Relaxed structures: Ge5Si2C

The amount of Al in Ge5Si2C was varied, by putting it in place of one Ge atom (site 4 of 5) in cells of 64, 32 and 16 atoms. In each cell the atoms and the lattice relaxed.

Ge5Si2C (Pm), relaxed in LDA (GPAW):
{"group": "Pm", "cell": {"a": 6.484, "b": 3.754, "c": 6.528, "beta": 109.56}, "sites": [["C", "1b", 0.4909, 0.5, 0], ["Ge", "1a", 0.007, 0, 0.9983], ["Ge", "1a", 0.4953, 0, 0.4977], ["Ge", "1a", 0.6015, 0, 0.8959], ["Ge", "1b", 0.0033, 0.5, 0.5076], ["Ge", "1b", 0.6086, 0.5, 0.3346], ["Si", "1a", 0.1211, 0, 0.3722], ["Si", "1b", 0.1724, 0.5, 0.8937]]}

Ge5Si2C (Pm), relaxed in HSE06 (our DFT code):
{"group": "Pm", "cell": {"a": 6.544, "b": 3.779, "c": 6.58, "beta": 109.69}, "sites": [["C", "1b", 0.49, 0.5, 0.0003], ["Ge", "1a", 0.0093, 0, 0.0012], ["Ge", "1a", 0.4933, 0, 0.4955], ["Ge", "1a", 0.6029, 0, 0.894], ["Ge", "1b", 0.0034, 0.5, 0.5067], ["Ge", "1b", 0.6087, 0.5, 0.3352], ["Si", "1a", 0.1213, 0, 0.3739], ["Si", "1b", 0.1709, 0.5, 0.8932]]}

Al substituting for Ge (site 4 of 5) in Ge5Si2C (Pm), 2.5% Al, relaxed in r2SCAN (our DFT code):
64
Lattice="-4.3343 7.5624 -6.1995 4.3343 7.5624 6.1995 8.7321 0 -6.2443" pbc="T T T"
Si 4.351 7.562 -10.131
Ge 3.31 5.673 -9.284
Al 6.544 7.562 -9.339
Ge 3.31 9.452 -9.284
Ge 6.378 3.793 -6.892
Si 3.549 5.672 -6.881
Ge -0.148 7.562 -6.89
Ge 6.339 7.562 -6.892
Si 3.549 9.453 -6.881
Ge 6.378 11.332 -6.892
Ge 2.253 3.782 -6.216
C 5.391 5.67 -6.198
Ge -4.27 7.562 -6.193
Ge 2.259 7.562 -6.203
C 5.391 9.455 -6.198
Ge 2.253 11.343 -6.216
Ge 5.438 1.901 -4.152
Ge -1.102 5.699 -4.169
Ge -1.102 9.426 -4.169
Ge 5.438 13.224 -4.152
Ge 5.437 5.667 -4.135
Ge 5.437 9.458 -4.135
Si 2.171 3.78 -3.905
Si 8.716 3.778 -3.915
Si 2.162 7.562 -3.889
Si 8.707 7.562 -3.925
Si 2.171 11.345 -3.905
Si 8.716 11.347 -3.915
Ge 10.867 7.562 -3.168
Ge 1.108 1.892 -3.073
Ge 4.335 3.787 -3.143
Ge 1.097 5.663 -3.072
Ge 7.65 5.671 -3.089
Ge 4.335 7.562 -3.141
Ge 1.097 9.462 -3.072
Ge 7.65 9.454 -3.089
Ge 4.335 11.338 -3.143
Ge 1.108 13.233 -3.073
Si 1.348 1.896 -0.677
Ge 4.174 3.782 -0.685
Si 1.335 5.678 -0.671
Si 7.881 5.67 -0.693
Ge 4.172 7.562 -0.673
Ge 10.717 7.562 -0.703
Si 1.335 9.447 -0.671
Si 7.881 9.455 -0.693
Ge 4.174 11.342 -0.685
Si 1.348 13.229 -0.677
C 3.207 1.919 -0.036
Ge 0.06 3.782 0.016
C 3.19 5.672 -0.009
C 9.733 5.669 -0.031
Ge 0.038 7.562 0.011
Ge 6.592 7.562 -0.015
C 3.19 9.453 -0.009
C 9.733 9.456 -0.031
Ge 0.06 11.343 0.016
C 3.207 13.205 -0.036
Ge 3.236 5.671 2.071
Ge 3.236 9.453 2.071
Si 6.509 7.562 2.298
Ge 8.684 7.562 3.042
Ge 2.158 3.761 3.074
Ge 2.158 11.364 3.074

Al substituting for Ge (site 4 of 5) in Ge5Si2C (Pm), 2.5% Al, relaxed in PBEsol (our DFT code):
64
Lattice="-4.32 7.5486 -6.2013 4.32 7.5486 6.2013 8.7002 0 -6.2438" pbc="T T T"
Si 4.338 7.549 -10.149
Ge 3.301 5.664 -9.273
Al 6.527 7.549 -9.313
Ge 3.301 9.433 -9.273
Ge 6.336 3.788 -6.876
Si 3.548 5.664 -6.874
Ge -0.17 7.549 -6.881
Ge 6.288 7.549 -6.866
Si 3.548 9.433 -6.874
Ge 6.336 11.309 -6.876
Ge 2.24 3.774 -6.232
C 5.38 5.662 -6.195
Ge -4.256 7.549 -6.216
Ge 2.243 7.549 -6.214
C 5.38 9.435 -6.195
Ge 2.24 11.323 -6.232
Ge 5.419 1.897 -4.167
Ge -1.101 5.692 -4.194
Ge -1.101 9.406 -4.194
Ge 5.419 13.2 -4.167
Ge 5.416 5.658 -4.143
Ge 5.416 9.439 -4.143
Si 2.16 3.772 -3.917
Si 8.686 3.773 -3.921
Si 2.153 7.549 -3.896
Si 8.673 7.549 -3.934
Si 2.16 11.326 -3.917
Si 8.686 11.325 -3.921
Ge 10.83 7.549 -3.157
Ge 1.099 1.889 -3.067
Ge -2.163 3.801 -3.113
Ge 4.322 3.781 -3.133
Ge 1.086 5.654 -3.063
Ge 7.619 5.661 -3.078
Ge 4.322 7.549 -3.127
Ge 1.086 9.444 -3.063
Ge 7.619 9.436 -3.078
Ge -2.163 11.296 -3.113
Ge 4.322 11.316 -3.133
Ge 1.099 13.209 -3.067
Si 1.355 1.895 -0.675
Ge 4.141 3.78 -0.673
Si 1.341 5.667 -0.665
Si 7.868 5.661 -0.685
Ge 4.138 7.549 -0.658
Ge 10.659 7.549 -0.687
Si 1.341 9.43 -0.665
Si 7.868 9.436 -0.685
Ge 4.141 11.317 -0.673
Si 1.355 13.202 -0.675
C 3.206 1.915 -0.043
Ge 0.055 3.775 0.006
C 3.188 5.662 -0.012
C 9.712 5.658 -0.031
Ge 0.03 7.549 -0.003
Ge 6.564 7.549 -0.025
C 3.188 9.435 -0.012
C 9.712 9.44 -0.031
Ge 0.055 11.323 0.006
C 3.206 13.182 -0.043
Ge 3.223 5.66 2.055
Ge 3.223 9.437 2.055
Si 6.488 7.549 2.291
Ge 8.663 7.549 3.052

Al substituting for Ge (site 4 of 5) in Ge5Si2C (Pm), 2.5% Al, relaxed in HSE06 (our DFT code):
64
Lattice="-4.3372 7.5383 -6.2054 4.3372 7.5383 6.2054 8.7412 0 -6.2525" pbc="T T T"
Si 4.362 7.538 -10.143
Ge 3.311 5.658 -9.291
Al 6.543 7.538 -9.347
Ge 3.311 9.419 -9.291
Ge 6.382 3.78 -6.897
Si 3.56 5.653 -6.888
Ge -0.149 7.538 -6.898
Ge 6.344 7.538 -6.897
Si 3.56 9.423 -6.888
Ge 6.382 11.296 -6.897
Ge 2.255 3.77 -6.221
C 5.403 5.647 -6.205
Ge -4.276 7.538 -6.196
Ge 2.263 7.538 -6.206
C 5.403 9.43 -6.205
Ge 2.255 11.307 -6.221
Ge 5.445 1.895 -4.164
Ge -1.099 5.685 -4.184
Ge -1.099 9.392 -4.184
Ge 5.445 13.182 -4.164
Ge 5.444 5.647 -4.147
Ge 5.444 9.429 -4.147
Si 2.171 3.768 -3.91
Si 8.722 3.764 -3.92
Si 2.164 7.538 -3.893
Si 8.714 7.538 -3.932
Si 2.171 11.309 -3.91
Si 8.722 11.312 -3.92
Ge 10.872 7.538 -3.172
Ge 1.104 1.886 -3.072
Ge 4.334 3.774 -3.148
Ge 1.094 5.645 -3.07
Ge 7.654 5.652 -3.089
Ge 4.336 7.538 -3.147
Ge 1.094 9.432 -3.07
Ge 7.654 9.424 -3.089
Ge 4.334 11.303 -3.148
Ge 1.104 13.19 -3.072
Si 1.355 1.888 -0.676
Ge 4.175 3.77 -0.686
Si 1.343 5.66 -0.669
Si 7.896 5.652 -0.693
Ge 4.174 7.538 -0.674
Ge 10.724 7.538 -0.703
Si 1.343 9.417 -0.669
Si 7.896 9.425 -0.693
Ge 4.175 11.307 -0.686
Si 1.355 13.189 -0.676
C 3.216 1.908 -0.04
Ge 0.061 3.769 0.019
C 3.2 5.654 -0.011
C 9.748 5.651 -0.033
Ge 0.037 7.538 0.013
Ge 6.597 7.538 -0.013
C 3.2 9.423 -0.011
C 9.748 9.426 -0.033
Ge 0.061 11.307 0.019
C 3.216 13.169 -0.04
Ge 3.239 5.652 2.064
Ge 3.239 9.424 2.064
Si 6.511 7.538 2.299
Ge 8.686 7.538 3.041
Ge 2.155 3.745 3.078
Ge 2.155 11.332 3.078

Al substituting for Ge (site 4 of 5) in Ge5Si2C (Pm), 5% Al, relaxed in r2SCAN (our DFT code):
32
Lattice="0 -7.5417 0 4.326 -3.7709 6.2241 -8.7295 0 6.2792" pbc="T T T"
Si -0.047 -7.542 2.319
Si -0.01 -3.771 2.34
Al 2.137 -7.542 3.136
Ge -1.081 -5.656 3.182
Ge -1.081 -1.886 3.182
Si -0.849 -9.429 5.588
Ge -4.556 -7.542 5.586
Ge 1.942 -7.542 5.588
Si -0.849 -5.654 5.588
Si -7.394 -5.646 5.597
Ge -4.554 -3.771 5.571
Ge 1.975 -3.771 5.579
Si -7.394 -1.896 5.597
C -5.531 -5.629 6.238
C -5.531 -1.913 6.238
C 0.992 -9.432 6.276
Ge -8.668 -7.542 6.289
Ge -2.145 -7.542 6.265
C 0.992 -5.652 6.276
Ge -8.69 -3.771 6.306
Ge -2.15 -3.771 6.261
Ge 1.031 -9.427 8.34
Ge -5.498 -5.68 8.302
Ge 1.031 -5.656 8.34
Ge -5.498 -1.861 8.302
Si -2.242 -7.542 8.579
Si -2.221 -3.771 8.578
Ge -0.069 -7.542 9.335
Ge -3.304 -9.435 9.416
Ge -3.304 -5.648 9.416
Ge -6.568 -3.771 9.372
Ge -0.055 -3.771 9.351

Al substituting for Ge (site 4 of 5) in Ge5Si2C (Pm), 5% Al, relaxed in PBEsol (our DFT code):
32
Lattice="0 -7.5251 0 4.3085 -3.7625 6.225 -8.6978 0 6.2827" pbc="T T T"
Si -0.043 -7.525 2.309
Si -0.008 -3.763 2.336
Al 2.137 -7.525 3.155
Ge -1.074 -5.645 3.194
Ge -1.074 -1.88 3.194
Si -0.835 -9.408 5.597
Ge -4.557 -7.525 5.6
Ge 1.913 -7.525 5.608
Si -7.357 -5.632 5.6
Si -0.835 -5.642 5.597
Ge -4.551 -3.763 5.581
Ge 1.951 -3.763 5.59
Si -7.357 -1.893 5.6
C -5.503 -5.617 6.233
C -5.503 -1.908 6.233
C 0.997 -9.411 6.278
Ge -8.637 -7.525 6.279
Ge -2.142 -7.525 6.258
C 0.997 -5.639 6.278
Ge -8.663 -3.763 6.301
Ge -2.146 -3.763 6.254
Ge 1.028 -9.409 8.332
Ge -5.487 -5.673 8.286
Ge 1.028 -5.642 8.332
Ge -5.487 -1.852 8.286
Si -2.238 -7.525 8.575
Si -2.219 -3.763 8.573
Ge -0.066 -7.525 9.345
Ge -3.303 -9.414 9.425
Ge -3.303 -5.636 9.425
Ge -6.535 -3.763 9.385
Ge -0.055 -3.763 9.365

Al substituting for Ge (site 4 of 5) in Ge5Si2C (Pm), 5% Al, relaxed in HSE06 (our DFT code):
32
Lattice="0 -7.5229 0 4.3257 -3.7615 6.23 -8.7305 0 6.2863" pbc="T T T"
Si -0.045 -7.523 2.32
Si -0.013 -3.761 2.341
Al 2.13 -7.523 3.144
Ge -1.083 -5.643 3.191
Ge -1.083 -1.88 3.191
Si -0.842 -9.406 5.597
Ge -4.56 -7.523 5.593
Ge 1.938 -7.523 5.6
Si -7.389 -5.633 5.605
Si -0.842 -5.64 5.597
Ge -4.558 -3.761 5.577
Ge 1.97 -3.761 5.59
Si -7.389 -1.89 5.605
C -5.525 -5.619 6.24
C -5.525 -1.904 6.24
C 0.998 -9.412 6.282
Ge -8.671 -7.523 6.298
Ge -2.145 -7.523 6.274
C 0.998 -5.634 6.282
Ge -8.689 -3.761 6.315
Ge -2.151 -3.761 6.269
Ge 1.031 -9.405 8.341
Ge -5.498 -5.669 8.299
Ge 1.031 -5.641 8.341
Ge -5.498 -1.854 8.299
Si -2.247 -7.523 8.587
Si -2.225 -3.761 8.585
Ge -0.073 -7.523 9.342
Ge -3.31 -9.412 9.429
Ge -3.31 -5.634 9.429
Ge -6.574 -3.761 9.386
Ge -0.059 -3.761 9.361

Al substituting for Ge (site 4 of 5) in Ge5Si2C (Pm), 10% Al, relaxed in r2SCAN (our DFT code):
16
Lattice="-6.5068 3.7616 0.0459 -6.5068 -3.7616 0.0459 4.2956 0 6.2591" pbc="T T T"
C -3.315 -1.86 0.033
C -3.315 1.86 0.033
Ge -6.447 0 0.084
Ge -3.296 -1.917 2.082
Ge -3.296 1.917 2.082
Si -0.06 0 2.306
Si -6.522 0 2.409
Ge -1.093 -1.874 3.209
Ge -4.339 0 3.159
Al 2.125 0 3.166
Ge -1.093 1.874 3.209
Si -0.869 -1.879 5.626
Ge 1.905 0 5.597
Si -0.869 1.879 5.626
Ge -4.55 0 5.654
Ge -8.683 0 6.346

Al substituting for Ge (site 4 of 5) in Ge5Si2C (Pm), 10% Al, relaxed in PBEsol (our DFT code):
16
Lattice="-6.4797 3.7414 0.045 -6.4797 -3.7414 0.045 4.2786 0 6.2764" pbc="T T T"
C -3.295 -1.856 0.03
C -3.295 1.856 0.03
Ge -6.423 0 0.094
Ge -3.283 -1.919 2.068
Ge -3.283 1.919 2.068
Si -0.058 0 2.282
Si -6.485 0 2.423
Ge -1.09 -1.858 3.228
Ge -4.301 0 3.183
Al 2.105 0 3.196
Ge -1.09 1.858 3.228
Si -0.856 -1.865 5.641
Ge 1.877 0 5.624
Si -0.856 1.865 5.641
Ge -4.54 0 5.68
Ge -8.654 0 6.335

Al substituting for Ge (site 4 of 5) in Ge5Si2C (Pm), 10% Al, relaxed in LDA (GPAW):
16
Lattice="-6.4415 3.7176 0.0459 -6.4415 -3.7176 0.0459 4.2522 0 6.2346" pbc="T T T"
C -3.273 -1.845 0.027
C -3.273 1.845 0.027
Ge -6.389 0 0.092
Ge -3.264 -1.906 2.059
Ge -3.264 1.906 2.059
Si -0.053 0 2.273
Si -6.449 0 2.408
Ge -1.09 -1.846 3.206
Ge -4.276 0 3.163
Al 2.097 0 3.175
Ge -1.09 1.846 3.206
Si -0.852 -1.853 5.603
Ge -4.514 0 5.643
Ge 1.867 0 5.586
Si -0.852 1.853 5.603
Ge -8.607 0 6.297

Al substituting for Ge (site 4 of 5) in Ge5Si2C (Pm), 10% Al, relaxed in HSE06 (our DFT code):
16
Lattice="-6.5154 3.738 0.0467 -6.5154 -3.738 0.0467 4.3005 0 6.2776" pbc="T T T"
C -3.313 -1.859 0.029
C -3.313 1.859 0.029
Ge -6.452 0 0.094
Ge -3.295 -1.915 2.074
Ge -3.295 1.915 2.074
Si -0.059 0 2.304
Si -6.531 0 2.42
Ge -1.099 -1.859 3.226
Ge -4.35 0 3.174
Al 2.105 0 3.184
Ge -1.099 1.859 3.226
Si -0.863 -1.87 5.644
Ge 1.906 0 5.615
Si -0.863 1.87 5.644
Ge -4.556 0 5.678
Ge -8.7 0 6.366
